Magnetic moments of Ta4Mn2B (Fd-3m)

The starting structure is that of Ta4Ni2C (Fd-3m), with Ni replaced by Mn, and C replaced by B.

VASP relaxed the atoms and the lattice in PBE, with PBE PAW potentials (B, Mn_pv, Ta_pv), a 520 eV cutoff, Gaussian smearing of 0.1 eV and 4×4×4 k-points along the computed cell's own vectors. The spins are collinear and spin–orbit coupling is left out, so no moment has an orbital part. An atom's moment is the part within a sphere round it, so the atoms' moments needn't add up to the cell's. In a test, such moments on V to Ni lay typically 0.2 to 0.4 μB from measured ordered moments. In a test, a search of spin orders like the one below ended with antiparallel spins for three in four known antiferromagnets, and with parallel ones for seven in eight ferromagnets.

Computing times, on virtual CPUs of a shared server
Method | k-points | Work | Runs | Total CPU time
PBE (VASP) | 4×4×4 | 1 cell of 28 atoms, relaxed | 4 | 3.5 h
A total includes any relaxation, mostly from another method's geometry, and further runs for band edges, spin states, other properties or references, whose cells and meshes can differ.

The PBE formation energy is against the pure elements, each relaxed by the same method, and has no fitted corrections. In a test on known compounds, such values lay typically 0.05 eV per atom from measured enthalpies, and over 0.18 in one case of ten. It doesn't show whether the crystal is stable against other compounds.

The crystal is cubic (Fd-3m). Its 28-atom cell in POSCAR format:
Ta4Mn2B
1.0
0 5.9047 5.9047
5.9047 0 5.9047
5.9047 5.9047 0
B Mn Ta
4 8 16
Direct
0.125 0.125 0.125
0.125 0.125 0.625
0.625 0.125 0.125
0.125 0.625 0.125
0.833 0.833 0.833
0.833 0.833 0.501
0.501 0.833 0.833
0.833 0.501 0.833
0.417 0.417 0.417
0.417 0.417 0.749
0.417 0.749 0.417
0.749 0.417 0.417
0.625 0.625 0.625
0.625 0.625 0.125
0.125 0.625 0.625
0.625 0.125 0.625
0.4417 0.0583 0.0583
0.0583 0.4417 0.4417
0.0583 0.4417 0.0583
0.0583 0.0583 0.4417
0.4417 0.0583 0.4417
0.4417 0.4417 0.0583
0.1917 0.8083 0.1917
0.8083 0.1917 0.8083
0.8083 0.1917 0.1917
0.1917 0.1917 0.8083
0.1917 0.8083 0.8083
0.8083 0.8083 0.1917

Spin moments in μB, in the same order of atoms:
PBE: 0.00 0.00 0.00 0.00 0.61 0.61 0.61 0.61 0.61 0.61 0.61 0.61 −0.11 −0.11 −0.11 −0.11 −0.08 −0.08 −0.08 −0.08 −0.08 −0.08 −0.08 −0.08 −0.08 −0.08 −0.08 −0.08

Property | Method and value
Net spin moment of the 28-atom cell | PBE gives 3.02 μB
Formation energy | PBE gives −0.232 eV/atom
Volume | PBE gives 14.71 Å³ per atom

In PBE the state given has parallel spins, and no gap or one of under 0.1 eV. Its spins started with sizes of 4 μB on Mn. The crystal was first relaxed from a start with parallel spins, and two other patterns of signs were then tried at that geometry. The first state is the one given. The nearest other had antiparallel spins that cancel, and lay 5 meV per atom of Mn above it. So small a difference leaves the true order open. The relaxation kept the symmetry of the atoms and their starting spins. Any distortions of under 0.02 Å were then averaged out.